Relaxed structures: LaBiOSe2

Films of LaBiOSe2 were cut with (100) or (101) faces. Each has the bulk's composition, and bare surfaces. Indices refer to the conventional cell of the ordered crystal (P4/nmm). The in-plane lattice was held at the bulk's, and all atoms relaxed.

The (101) surface of LaBiOSe2 (P4/nmm), 7.9 Å film, relaxed in PBEsol (VASP):
20
Lattice="15.1657 0 0 0 4.0933 0 0 0 19.688" pbc="T T F"
Se 4.817 0 6.435
O 13.602 0 6.94
La 12.661 2.047 6.853
Se 1.278 2.047 7.384
Bi 7.888 0 7.517
Bi 3.819 2.047 7.997
Se 10.58 0 8.071
O 13.45 2.047 8.894
La 14.716 0 9.021
Se 7.19 2.047 9.181
Se 4.108 0 10.507
La 11.748 2.047 10.667
O 13.014 0 10.794
Se 0.718 2.047 11.617
Bi 7.479 0 11.691
Bi 3.41 2.047 12.171
Se 10.02 0 12.304
O 12.862 2.047 12.748
La 13.803 0 12.835
Se 6.481 2.047 13.253
